Relaxed structures: TaVP2

The amount of Fe in TaVP2 was varied, by putting it in place of one V atom (site 2 of 2) in cells of 36 and 24 atoms. In each cell the atoms and the lattice relaxed.

Fe substituting for V (site 2 of 2) in TaVP2 (C2), 11.1% Fe, spin-polarized, relaxed in PBEsol (VASP):
36
Lattice="-0.0218 -5.4879 6.8132 -0.0218 5.4879 6.8132 -6.8624 -5.4879 0.0217" pbc="T T T"
P -1.147 -0.887 1.063
V -5.735 -5.495 1.161
P -4.583 -3.678 2.169
Ta -2.289 -2.75 2.274
P -5.735 -6.358 3.432
P -3.436 -0.871 3.41
Ta -1.155 -0.001 3.41
Ta -4.588 -2.748 4.54
Ta -0.02 -2.75 4.546
P -6.869 -3.665 4.641
P -2.288 -3.689 4.623
V -5.734 -5.478 5.688
V -3.437 -0.007 5.681
P -3.477 -6.393 5.786
P -5.742 -0.907 5.777
P -1.162 -0.887 5.757
Fe -4.597 -8.228 6.828
P -4.597 -3.685 6.828
P -0.022 -3.716 6.809
V -2.302 -2.734 6.816
P -2.309 1.772 6.824
V -0.029 2.754 6.818
P -5.717 -6.393 7.869
P -3.451 -0.907 7.879
V -3.46 -5.478 7.967
V -1.181 -0.025 7.958
P -2.325 -3.665 9.014
P -0.043 1.799 9.01
Ta -6.882 -8.234 9.097
Ta -4.606 -2.748 9.116
Ta -5.747 -5.51 10.242
P -1.176 -0.883 10.223
Ta -3.468 -0.022 10.227
Ta -2.333 -2.746 11.371
P -4.611 -3.678 11.486
V -1.172 -0.025 12.489

Fe substituting for V (site 2 of 2) in TaVP2 (C2), 16.7% Fe, spin-polarized, relaxed in PBEsol (VASP):
24
Lattice="-2.2899 -5.4846 0.0052 -2.2707 -0.0015 -6.8027 6.8622 -5.4814 -0.0178" pbc="T T T"
P 0.026 -3.712 -6.8
P 3.465 -6.4 -5.782
P -1.126 -6.375 -5.737
V -3.431 -5.471 -5.652
V 1.152 -5.507 -5.672
Ta 2.296 -8.233 -4.551
P -2.278 -3.667 -4.639
P 2.283 -3.683 -4.628
Ta 0.016 -2.743 -4.527
P 1.15 -6.365 -3.399
Ta -1.138 -5.494 -3.385
Ta 3.438 -5.501 -3.428
P -1.135 -0.862 -3.41
Ta 4.568 -8.225 -2.299
Ta 2.29 -2.749 -2.272
P 2.3 -9.164 -2.201
P 0.008 -3.669 -2.161
V 5.74 -5.48 -1.154
P 3.43 -6.37 -1.075
V 1.147 -5.496 -1.141
P -1.158 -6.403 -1.028
P 4.57 -9.173 -0.024
V 2.285 -8.211 -0.01
Fe -0.009 -2.743 -0.004

Fe substituting for V (site 2 of 2) in TaVP2 (C2), 16.7% Fe, spin-polarized, relaxed in r2SCAN (VASP) (doubtful):
24
Lattice="-2.309 -5.5599 0.0147 -2.2723 0.0031 -6.8532 6.9109 -5.5532 -0.0289" pbc="T T T"
V 0.029 -8.317 -6.856
P -1.133 -6.46 -5.784
P 3.472 -6.481 -5.804
V -3.468 -5.557 -5.68
V 1.161 -5.571 -5.712
P 2.307 -3.728 -4.659
Ta 2.314 -8.332 -4.576
P -2.299 -3.725 -4.641
Ta 0.019 -2.777 -4.582
P 1.162 -6.451 -3.426
Ta -1.145 -5.565 -3.42
Ta 3.466 -5.568 -3.445
P -1.143 -0.893 -3.428
Ta 4.611 -8.341 -2.301
Ta 2.316 -2.773 -2.297
P 2.321 -9.289 -2.223
P 0.019 -3.718 -2.225
V 1.173 -5.556 -1.159
V 5.783 -5.556 -1.159
P -1.141 -6.466 -1.057
P 3.462 -6.466 -1.082
P 4.571 -9.307 -0.016
P 2.349 -3.754 -0.01
Fe 0.022 -2.759 -0.013
